Relaxed structures: TaIr5

Superlattices of TaIr5 and TaPd5 were built with (010) interfaces. Each has n planes of Ir and then n of Pd, and n was varied. Each stands free: its atoms and lattice relaxed, so the two kinds of layer share one in-plane lattice. The two pure crystals are given unstrained, in the same structure.

TaIr5 (C2/m), relaxed in HISS:
{"group": "C2/m", "cell": {"a": 8.664, "b": 3.851, "c": 5.445, "beta": 108.38}, "sites": [["Ir", "2c", 0, 0, 0.5], ["Ir", "4i", 0.1613, 0.5, 0.3258], ["Ir", "4i", 0.1677, 0.5, 0.828], ["Ta", "2a", 0, 0, 0]]}

Ta2Pd5Ir5 (P2/m), 1 + 1 superlattice, relaxed in PBEsol:
{"group": "P2/m", "cell": {"a": 5.485, "b": 3.88, "c": 8.692, "beta": 108.28}, "sites": [["Ir", "1f", 0, 0.5, 0.5], ["Ir", "2n", 0.1648, 0.5, 0.8368], ["Ir", "2n", 0.3346, 0.5, 0.1677], ["Pd", "1d", 0.5, 0, 0], ["Pd", "2m", 0.1633, 0, 0.3327], ["Pd", "2m", 0.3342, 0, 0.6594], ["Ta", "1a", 0, 0, 0], ["Ta", "1h", 0.5, 0.5, 0.5]]}

Ta2Pd5Ir5 (P2/m), 1 + 1 superlattice, relaxed in HSE06:
{"group": "P2/m", "cell": {"a": 5.505, "b": 3.864, "c": 8.738, "beta": 108.16}, "sites": [["Ir", "1f", 0, 0.5, 0.5], ["Ir", "2n", 0.1665, 0.5, 0.8382], ["Ir", "2n", 0.3344, 0.5, 0.1696], ["Pd", "1d", 0.5, 0, 0], ["Pd", "2m", 0.1613, 0, 0.3309], ["Pd", "2m", 0.334, 0, 0.6569], ["Ta", "1a", 0, 0, 0], ["Ta", "1h", 0.5, 0.5, 0.5]]}

Ta2Pd5Ir5 (P2/m), 1 + 1 superlattice, relaxed in HISS:
{"group": "P2/m", "cell": {"a": 5.494, "b": 3.846, "c": 8.724, "beta": 108.13}, "sites": [["Ir", "1f", 0, 0.5, 0.5], ["Ir", "2n", 0.167, 0.5, 0.8386], ["Ir", "2n", 0.3343, 0.5, 0.1696], ["Pd", "1d", 0.5, 0, 0], ["Pd", "2m", 0.1608, 0, 0.3303], ["Pd", "2m", 0.3337, 0, 0.6563], ["Ta", "1a", 0, 0, 0], ["Ta", "1h", 0.5, 0.5, 0.5]]}

Ta2Pd5Ir5 (P2/c), 2 + 2 superlattice, relaxed in PBEsol:
{"group": "P2/c", "cell": {"a": 5.503, "b": 7.727, "c": 8.741, "beta": 108.51}, "sites": [["Ir", "2f", 0.5, 0.1204, 0.75], ["Ir", "4g", 0.1687, 0.1179, 0.0857], ["Ir", "4g", 0.3269, 0.1207, 0.4124], ["Pd", "2f", 0.5, 0.3716, 0.25], ["Pd", "4g", 0.1687, 0.3726, 0.5834], ["Pd", "4g", 0.3268, 0.3749, 0.912], ["Ta", "2e", 0, 0.1198, 0.75], ["Ta", "2e", 0, 0.3675, 0.25]]}

Ta2Pd5Ir5 (P2/c), 2 + 2 superlattice, relaxed in HSE06:
{"group": "P2/c", "cell": {"a": 5.522, "b": 7.723, "c": 8.782, "beta": 108.52}, "sites": [["Ir", "2f", 0.5, 0.1213, 0.75], ["Ir", "4g", 0.1691, 0.1157, 0.0862], ["Ir", "4g", 0.3267, 0.1186, 0.411], ["Pd", "2f", 0.5, 0.3713, 0.25], ["Pd", "4g", 0.1688, 0.3716, 0.5831], ["Pd", "4g", 0.3242, 0.3755, 0.9108], ["Ta", "2e", 0, 0.118, 0.75], ["Ta", "2e", 0, 0.3646, 0.25]]}

Ta2Pd5Ir5 (P2/c), 2 + 2 superlattice, relaxed in HISS:
{"group": "P2/c", "cell": {"a": 5.508, "b": 7.695, "c": 8.769, "beta": 108.54}, "sites": [["Ir", "2f", 0.5, 0.1215, 0.75], ["Ir", "4g", 0.1692, 0.1147, 0.0864], ["Ir", "4g", 0.3267, 0.1175, 0.4103], ["Pd", "2f", 0.5, 0.3711, 0.25], ["Pd", "4g", 0.1689, 0.3713, 0.5829], ["Pd", "4g", 0.3236, 0.3756, 0.9106], ["Ta", "2e", 0, 0.1182, 0.75], ["Ta", "2e", 0, 0.3638, 0.25]]}

TaPd5 (C2/m), relaxed in PBEsol:
{"group": "C2/m", "cell": {"a": 8.795, "b": 3.844, "c": 5.549, "beta": 108.58}, "sites": [["Pd", "2c", 0, 0, 0.5], ["Pd", "4i", 0.1608, 0.5, 0.3242], ["Pd", "4i", 0.1651, 0.5, 0.8321], ["Ta", "2a", 0, 0, 0]]}

TaPd5 (C2/m), relaxed in HSE06:
{"group": "C2/m", "cell": {"a": 8.889, "b": 3.834, "c": 5.602, "beta": 108.54}, "sites": [["Pd", "2c", 0, 0, 0.5], ["Pd", "4i", 0.159, 0.5, 0.3211], ["Pd", "4i", 0.1647, 0.5, 0.8329], ["Ta", "2a", 0, 0, 0]]}

TaPd5 (C2/m), relaxed in HISS:
{"group": "C2/m", "cell": {"a": 8.894, "b": 3.812, "c": 5.604, "beta": 108.52}, "sites": [["Pd", "2c", 0, 0, 0.5], ["Pd", "4i", 0.1588, 0.5, 0.3206], ["Pd", "4i", 0.1644, 0.5, 0.8333], ["Ta", "2a", 0, 0, 0]]}
